Relaxed structures: Cd2Zn4S3Te3

In Cd2Zn4S3Te3, one Cd atom in 8 (next to 3 S and 1 Te) was replaced by Ag or In. All runs used one cell of 48 atoms, in which the atoms and the lattice relaxed.

Cd2Zn4S3Te3 (P3m1), relaxed in r2SCAN+rVV10:
{"group": "P3m1", "cell": {"a": 4.149, "c": 20.541}, "sites": [["Cd", "1a", 0, 0, 0.9868], ["Cd", "1c", "2/3", "1/3", 0.1876], ["S", "1a", 0, 0, 0.3712], ["S", "1a", 0, 0, 0.8644], ["S", "1b", "1/3", "2/3", 0.2287], ["Te", "1b", "1/3", "2/3", 0.5327], ["Te", "1c", "2/3", "1/3", 0.0515], ["Te", "1c", "2/3", "1/3", 0.7069], ["Zn", "1a", 0, 0, 0.4842], ["Zn", "1b", "1/3", "2/3", 0.3415], ["Zn", "1b", "1/3", "2/3", 0.6596], ["Zn", "1c", "2/3", "1/3", 0.8347]]}

Cd2Zn4S3Te3 (P3m1), relaxed in HISS:
{"group": "P3m1", "cell": {"a": 4.164, "c": 20.585}, "sites": [["Cd", "1b", "1/3", "2/3", 0.0122], ["Cd", "1c", "2/3", "1/3", 0.8127], ["S", "1a", 0, 0, 0.7724], ["S", "1b", "1/3", "2/3", 0.1343], ["S", "1b", "1/3", "2/3", 0.629], ["Te", "1a", 0, 0, 0.4674], ["Te", "1c", "2/3", "1/3", 0.2929], ["Te", "1c", "2/3", "1/3", 0.9489], ["Zn", "1a", 0, 0, 0.34], ["Zn", "1a", 0, 0, 0.6595], ["Zn", "1b", "1/3", "2/3", 0.5158], ["Zn", "1c", "2/3", "1/3", 0.1649]]}

Ag substituting for Cd (next to 3 S and 1 Te) in Cd2Zn4S3Te3 (P3m1), 1 in 8, spin-polarized, relaxed in r2SCAN:
{"group": "P3m1", "cell": {"a": 8.3, "c": 20.727}, "sites": [["Ag", "1a", 0, 0, 0.811], ["Cd", "1b", "1/3", "2/3", 0.0127], ["Cd", "3d", 0.0055, 0.5027, 0.8073], ["Cd", "3d", 0.328, 0.164, 0.0141], ["S", "1b", "1/3", "2/3", 0.1349], ["S", "1b", "1/3", "2/3", 0.6278], ["S", "1c", "2/3", "1/3", 0.7719], ["S", "3d", 0.1653, 0.3305, 0.7714], ["S", "3d", 0.3335, 0.1668, 0.1359], ["S", "3d", 0.3339, 0.167, 0.6287], ["Te", "1a", 0, 0, 0.2933], ["Te", "1a", 0, 0, 0.9454], ["Te", "1c", "2/3", "1/3", 0.467], ["Te", "3d", 0.0003, 0.5002, 0.2932], ["Te", "3d", 0.1665, 0.3329, 0.4673], ["Te", "3d", 0.5011, 0.0022, 0.9475], ["Zn", "1a", 0, 0, 0.1662], ["Zn", "1b", "1/3", "2/3", 0.5167], ["Zn", "1c", "2/3", "1/3", 0.341], ["Zn", "1c", "2/3", "1/3", 0.6597], ["Zn", "3d", 0.0004, 0.5002, 0.166], ["Zn", "3d", 0.1666, 0.3332, 0.3413], ["Zn", "3d", 0.1673, 0.3346, 0.6607], ["Zn", "3d", 0.3338, 0.1669, 0.5173]]}

Ag substituting for Cd (next to 3 S and 1 Te) in Cd2Zn4S3Te3 (P3m1), 1 in 8, spin-polarized, relaxed in PBEsol:
{"group": "P3m1", "cell": {"a": 8.227, "c": 20.551}, "sites": [["Ag", "1a", 0, 0, 0.8102], ["Cd", "1b", "1/3", "2/3", 0.0122], ["Cd", "3d", 0.0056, 0.5028, 0.8081], ["Cd", "3d", 0.3261, 0.1631, 0.014], ["S", "1b", "1/3", "2/3", 0.1344], ["S", "1b", "1/3", "2/3", 0.6286], ["S", "1c", "2/3", "1/3", 0.7726], ["S", "3d", 0.1644, 0.3289, 0.7723], ["S", "3d", 0.3333, 0.1666, 0.1356], ["S", "3d", 0.3338, 0.1669, 0.6294], ["Te", "1a", 0, 0, 0.2929], ["Te", "1a", 0, 0, 0.9438], ["Te", "1c", "2/3", "1/3", 0.467], ["Te", "3d", 0.0003, 0.5002, 0.2927], ["Te", "3d", 0.1665, 0.333, 0.4673], ["Te", "3d", 0.5015, 0.003, 0.9474], ["Zn", "1a", 0, 0, 0.1654], ["Zn", "1b", "1/3", "2/3", 0.5171], ["Zn", "1c", "2/3", "1/3", 0.3408], ["Zn", "1c", "2/3", "1/3", 0.66], ["Zn", "3d", 0.0006, 0.5003, 0.165], ["Zn", "3d", 0.1666, 0.3333, 0.3412], ["Zn", "3d", 0.1673, 0.3346, 0.661], ["Zn", "3d", 0.3338, 0.1669, 0.5177]]}

Ag substituting for Cd (next to 3 S and 1 Te) in Cd2Zn4S3Te3 (P3m1), 1 in 8, spin-polarized, relaxed in r2SCAN+rVV10:
{"group": "P3m1", "cell": {"a": 8.253, "c": 20.635}, "sites": [["Ag", "1a", 0, 0, 0.8111], ["Cd", "1b", "1/3", "2/3", 0.0128], ["Cd", "3d", 0.0055, 0.5027, 0.8076], ["Cd", "3d", 0.3276, 0.1638, 0.0143], ["S", "1b", "1/3", "2/3", 0.1349], ["S", "1b", "1/3", "2/3", 0.6281], ["S", "1c", "2/3", "1/3", 0.772], ["S", "3d", 0.165, 0.33, 0.7714], ["S", "3d", 0.3335, 0.1667, 0.136], ["S", "3d", 0.3339, 0.1669, 0.629], ["Te", "1a", 0, 0, 0.2931], ["Te", "1a", 0, 0, 0.9448], ["Te", "1c", "2/3", "1/3", 0.4669], ["Te", "3d", 0.0003, 0.5002, 0.293], ["Te", "3d", 0.1665, 0.3329, 0.4672], ["Te", "3d", 0.5012, 0.0024, 0.9473], ["Zn", "1a", 0, 0, 0.166], ["Zn", "1b", "1/3", "2/3", 0.5168], ["Zn", "1c", "2/3", "1/3", 0.341], ["Zn", "1c", "2/3", "1/3", 0.6596], ["Zn", "3d", 0.0005, 0.5002, 0.1657], ["Zn", "3d", 0.1666, 0.3332, 0.3414], ["Zn", "3d", 0.1673, 0.3345, 0.6606], ["Zn", "3d", 0.3338, 0.1669, 0.5174]]}

In substituting for Cd (next to 3 S and 1 Te) in Cd2Zn4S3Te3 (P3m1), 1 in 8, spin-polarized, relaxed in r2SCAN:
{"group": "P3m1", "cell": {"a": 8.359, "c": 20.703}, "sites": [["Cd", "1b", "1/3", "2/3", 0.0141], ["Cd", "3d", 0.3388, 0.1694, 0.0146], ["Cd", "3d", 0.501, 0.002, 0.8128], ["In", "1a", 0, 0, 0.8137], ["S", "1b", "1/3", "2/3", 0.1358], ["S", "1b", "1/3", "2/3", 0.6273], ["S", "1c", "2/3", "1/3", 0.7706], ["S", "3d", 0.1684, 0.3368, 0.7697], ["S", "3d", 0.3333, 0.1667, 0.6281], ["S", "3d", 0.3346, 0.1673, 0.1364], ["Te", "1a", 0, 0, 0.2931], ["Te", "1a", 0, 0, 0.9533], ["Te", "1c", "2/3", "1/3", 0.4674], ["Te", "3d", 0.0002, 0.5001, 0.2939], ["Te", "3d", 0.0009, 0.5005, 0.9487], ["Te", "3d", 0.1665, 0.3329, 0.4672], ["Zn", "1a", 0, 0, 0.165], ["Zn", "1b", "1/3", "2/3", 0.5144], ["Zn", "1c", "2/3", "1/3", 0.3403], ["Zn", "1c", "2/3", "1/3", 0.6577], ["Zn", "3d", 0.1663, 0.3327, 0.3402], ["Zn", "3d", 0.167, 0.3339, 0.6563], ["Zn", "3d", 0.3335, 0.1667, 0.5151], ["Zn", "3d", 0.5001, 0.0002, 0.1662]]}

In substituting for Cd (next to 3 S and 1 Te) in Cd2Zn4S3Te3 (P3m1), 1 in 8, spin-polarized, relaxed in PBEsol:
{"group": "P3m1", "cell": {"a": 8.294, "c": 20.514}, "sites": [["Cd", "1b", "1/3", "2/3", 0.0145], ["Cd", "3d", 0.338, 0.169, 0.0145], ["Cd", "3d", 0.5013, 0.0025, 0.8133], ["In", "1a", 0, 0, 0.8129], ["S", "1b", "1/3", "2/3", 0.1359], ["S", "1b", "1/3", "2/3", 0.628], ["S", "1c", "2/3", "1/3", 0.7712], ["S", "3d", 0.1686, 0.3372, 0.7706], ["S", "3d", 0.3332, 0.1666, 0.6287], ["S", "3d", 0.334, 0.167, 0.1361], ["Te", "1a", 0, 0, 0.2928], ["Te", "1a", 0, 0, 0.9516], ["Te", "1c", "2/3", "1/3", 0.4675], ["Te", "3d", 0, 0.5, 0.2934], ["Te", "3d", 0.0012, 0.5006, 0.949], ["Te", "3d", 0.1665, 0.3329, 0.4673], ["Zn", "1a", 0, 0, 0.1643], ["Zn", "1b", "1/3", "2/3", 0.5147], ["Zn", "1c", "2/3", "1/3", 0.3402], ["Zn", "1c", "2/3", "1/3", 0.6576], ["Zn", "3d", 0.1664, 0.3329, 0.34], ["Zn", "3d", 0.1669, 0.3337, 0.6563], ["Zn", "3d", 0.3334, 0.1667, 0.5154], ["Zn", "3d", 0.5001, 0.0001, 0.1651]]}

In substituting for Cd (next to 3 S and 1 Te) in Cd2Zn4S3Te3 (P3m1), 1 in 8, spin-polarized, relaxed in r2SCAN+rVV10:
{"group": "P3m1", "cell": {"a": 8.31, "c": 20.618}, "sites": [["Cd", "1b", "1/3", "2/3", 0.0144], ["Cd", "3d", 0.3391, 0.1695, 0.015], ["Cd", "3d", 0.501, 0.002, 0.8128], ["In", "1a", 0, 0, 0.8139], ["S", "1b", "1/3", "2/3", 0.1361], ["S", "1b", "1/3", "2/3", 0.6274], ["S", "1c", "2/3", "1/3", 0.7704], ["S", "3d", 0.1682, 0.3365, 0.7696], ["S", "3d", "1/3", "1/6", 0.6282], ["S", "3d", 0.3347, 0.1673, 0.1367], ["Te", "1a", 0, 0, 0.2928], ["Te", "1a", 0, 0, 0.9533], ["Te", "1c", "2/3", "1/3", 0.4672], ["Te", "3d", 0.0003, 0.5001, 0.2938], ["Te", "3d", 0.001, 0.5005, 0.9485], ["Te", "3d", 0.1664, 0.3329, 0.4671], ["Zn", "1a", 0, 0, 0.1647], ["Zn", "1b", "1/3", "2/3", 0.5144], ["Zn", "1c", "2/3", "1/3", 0.3403], ["Zn", "1c", "2/3", "1/3", 0.6574], ["Zn", "3d", 0.1663, 0.3325, 0.3403], ["Zn", "3d", 0.1669, 0.3339, 0.656], ["Zn", "3d", 0.3335, 0.1668, 0.5152], ["Zn", "3d", 0.5001, 0.0001, 0.1661]]}

In substituting for Cd (next to 3 S and 1 Te) in Cd2Zn4S3Te3 (P3m1), 1 in 8, spin-polarized, relaxed in HISS:
{"group": "P3m1", "cell": {"a": 8.341, "c": 20.675}, "sites": [["Cd", "1b", "1/3", "2/3", 0.0131], ["Cd", "3d", 0.3392, 0.1696, 0.014], ["Cd", "3d", 0.5006, 0.0012, 0.8128], ["In", "1a", 0, 0, 0.8146], ["S", "1b", "1/3", "2/3", 0.1349], ["S", "1b", "1/3", "2/3", 0.6271], ["S", "1c", "2/3", "1/3", 0.7716], ["S", "3d", 0.1681, 0.3362, 0.7705], ["S", "3d", 0.3336, 0.1668, 0.6282], ["S", "3d", 0.3356, 0.1678, 0.1357], ["Te", "1a", 0, 0, 0.2923], ["Te", "1a", 0, 0, 0.9548], ["Te", "1c", "2/3", "1/3", 0.4671], ["Te", "3d", 0.0005, 0.5002, 0.2937], ["Te", "3d", 0.0008, 0.5004, 0.9488], ["Te", "3d", 0.1663, 0.3326, 0.467], ["Zn", "1a", 0, 0, 0.1641], ["Zn", "1b", "1/3", "2/3", 0.5141], ["Zn", "1c", "2/3", "1/3", 0.3399], ["Zn", "1c", "2/3", "1/3", 0.6588], ["Zn", "3d", 0.1661, 0.3321, 0.34], ["Zn", "3d", 0.1672, 0.3345, 0.6572], ["Zn", "3d", 0.3337, 0.1668, 0.5152], ["Zn", "3d", 0.5003, 0.0005, 0.1661]]}
